Crystal record: TaWSiGe (Pmm2)

TaWSiGe was derived from Mo2SiGe (Pmm2; itself made from TiSi by substitution) by replacing Mo by W, then making a 1 + 1 superlattice of W and Ta (010) planes ({0001} on the underlying hexagonal axes).

Method
We optimised the atoms and lattice with plane-wave PBE in GPAW, keeping the symmetry. For comparison we relaxed it with the machine-learned potential MACE-MPA-0 and r2SCAN (VASP).

Computing times, on virtual CPUs of a shared server
Method | k-points | One run
PBE (GPAW) | 12×7×6 | 2.9 min on 4 CPUs
r2SCAN (VASP) | 12×7×6 | not given
MACE-MPA-0 | n/a | under 1 s on 1 CPU
One run is the wall time to compute the 8-atom cell from scratch, at fixed geometry with those k-points, plus any analysis of its bands, orbitals and charges, which differs between methods.

The density of states is a broadened average over interpolated bands, and can be 20% or more from the value at the Fermi level itself.

Structure
The crystal is orthorhombic (Pmm2). Its primitive cell in extended XYZ format, in Å:
8
Lattice="0 -3.0883 0 -5.4771 0 0 0 0 -7.621" pbc="T T T"
Si -1.995 0 -5.639
Si -1.995 0 -1.982
Ge -4.73 -1.544 -5.654
Ge -4.73 -1.544 -1.967
Ta -0.216 0 0
Ta -2.9 -1.544 0
W -0.224 0 -3.811
W -2.894 -1.544 -3.811

Properties
Property | PBE | MACE-MPA-0 | r2SCAN
Formation energy (eV/atom) | −0.056 | −0.041 | −0.021
Volume per atom (Å³) | 16.11 | 16.03 | 15.88
Bulk modulus (GPa) | n/a | 178 | n/a
Density of states within 0.4 eV of E_F (states/eV per atom) | 0.49 | n/a | 0.44

It has no band gap in PBE, and the states at the Fermi level are mainly W d and Ta d.

Stability
At 0 K, MACE-MPA-0 finds no imaginary vibration in a supercell of 64 atoms.